Ba2SrMg6N6 (P-31m)

Ba2SrMg6N6 was modelled from SrMg2N2 (P-3m1) by replacing 66.7% of the Sr by Ba in an ordered pattern.

r2SCAN: meta-GGA DFT (VASP), gave the structure
HSE06: hybrid DFT (VASP), at the r2SCAN geometry

Computing times, on virtual CPUs of a shared Intel Xeon server
Method | k-points | One run
r2SCAN (VASP) | 5×5×5 | 6 min on 1 CPU
TPSS (VASP) | 5×5×5 | 37 min on 1 CPU
HSE06 (VASP) | 3×3×3 | 7.6 min on 6 CPUs
One run is the wall time to compute the 15-atom cell from scratch, at fixed geometry with those k-points, plus any analysis of its bands, orbitals and charges, which differs between methods.

For the thermal conductivity, force constants were fitted to randomly displaced supercells, with k-meshes of their own, for the phonons' Boltzmann equation with three-phonon, four-phonon and isotope scattering. The crystal is perfect, ordered and at its 0 K volume, and conduction and scattering by electrons are left out. With r2SCAN or PBEsol, half of about 90 measured crystals came within a fifth and nine in ten within a factor of 2, not counting the softest and most anharmonic, for which no value is given. Heat that tunnels between modes is added, by Wigner's formula. Where no program gave Born charges under r2SCAN, PBEsol's were used, which in eleven tests changed a value by up to 4%. Where vibrations are sensitive to thermal motion, as here, PBEsol has typically come out a sixth too low. A random alloy can conduct several times less than an ordered one, and tens of times less if its masses differ widely. A learned potential lacks long-range dipole forces, and is typically 10 to 25% from DFT.

data_Ba2SrMg6N6
_symmetry_space_group_name_H-M 'P-31m'
_symmetry_Int_Tables_number 162
_cell_length_a 6.333
_cell_length_b 6.333
_cell_length_c 6.589
_cell_angle_alpha 90
_cell_angle_beta 90
_cell_angle_gamma 120
loop_
_atom_site_label
_atom_site_fract_x
_atom_site_fract_y
_atom_site_fract_z
N1 0 0.6702 0.2907
Mg1 0 0.3314 0.3752
Ba1 0.3333 0.6667 0
Sr1 0 0 0

At 0 K, r2SCAN finds no imaginary vibration at the zone centre. Its r2SCAN energy of mixing from SrMg2N2 and BaMg2N2 in the P-3m1 structure is +11 meV/atom.

Method | Band gap (eV) | Formation energy (eV/atom) | Volume per atom (Å³) | Mean lattice thermal conductivity at 300 K (W/(m K))
r2SCAN | 1.66 | −0.826 | 15.26 | 4.51
HSE06 | 2.29 | n/a | n/a | n/a

In r2SCAN the gap is indirect; the valence edge is mainly N p; the conduction edge is mainly Ba d and Sr d.